Relaxed structures: TaPtAs2Br2

Sheets with different numbers of (001) layers were taken from layered TaPtAs2Br2, stacked as in the bulk. Indices refer to the conventional cell of the ordered crystal (Pm). Each sheet stands free in vacuum, and its atoms and in-plane lattice relaxed.

A sheet of TaPtAs2Br2 (Pm), 1 layer, relaxed in PBE+D3(BJ) (GPAW):
6
Lattice="3.4631 0 0 0 5.7957 0 0 0 17.3457" pbc="T T F"
As 1.732 4.578 6.491
As 0 2.253 7.272
Pt 0 5.585 7.963
Ta 1.732 3.43 8.816
Br 1.732 0.83 9.842
Br 0 3.609 10.861

A sheet of TaPtAs2Br2 (Pm), 2 layers, relaxed in PBE+D3(BJ) (GPAW):
12
Lattice="3.4414 0 0 0 5.7913 0 0 0 24.1894" pbc="T T F"
As 1.721 4.444 6.469
As 0 2.164 7.22
Pt 0 5.486 7.935
Ta 1.721 3.34 8.815
Br 1.721 0.768 9.825
Br 0 3.568 10.841
As 1.721 1.379 13.352
As 0 4.846 14.133
Pt 0 2.389 14.825
Ta 1.721 0.236 15.684
Br 1.721 3.435 16.72
Br 0 0.419 17.733
